Monoclinic AgCu4As3S4 from first principles

The starting structure is that of CuAsS (Pnma), with 1/4 of the As replaced by Ag in one ordered arrangement.

VASP relaxed the cell in PBE, with PBE PAW potentials (S, Cu, As, Ag), a 500 eV cutoff, Gaussian smearing of 0.1 eV. A copy was also relaxed with the machine-learned potential PET-OMAD-S.

Computing times, on virtual CPUs of a shared server
Method | k-points | One run
PBE (VASP) | 6×9×3 | 3.9 min on 4 CPUs
r2SCAN (VASP) | 6×9×3 | 5.5 min on 16 CPUs
PET-OMAD-S | n/a | under 1 s on 1 CPU
One run is the wall time to compute the 12-atom cell from scratch, at fixed geometry with those k-points, plus any analysis of its bands, orbitals and charges, which differs between methods.

The density of states is a broadened average over interpolated bands, and can be 20% or more from the value at the Fermi level itself. The formation energy's elemental references include the S8 molecule.

The crystal is monoclinic (Pm). Its primitive cell in POSCAR format:
AgCu4As3S4
1.0
5.4599 0 0.2273
0 3.8749 0
0.4806 0 11.4321
S Cu As Ag
4 4 3 1
Direct
0.8578 0 0.8313
0.6202 0 0.336
0.1437 0.5 0.1721
0.3891 0.5 0.6741
0.4336 0.5 0.3013
0.9082 0 0.1765
0.5911 0 0.6798
0.0884 0.5 0.823
0.6492 0 0.0129
0.8397 0 0.4965
0.3463 0.5 0.9876
0.1328 0.5 0.5089

Method | Formation energy (eV/atom) | Volume per atom (Å³) | Bulk modulus (GPa) | Density of states within 0.4 eV of E_F (states/eV per atom)
PBE | −0.102 | 20.12 | n/a | 0.33
PET-OMAD-S | −0.105 | 18.91 | 68 | n/a

It has no band gap in PBE, and the states at the Fermi level are mainly Cu d and S p.

At 0 K, PET-OMAD-S finds no imaginary vibration in a supercell of 48 atoms.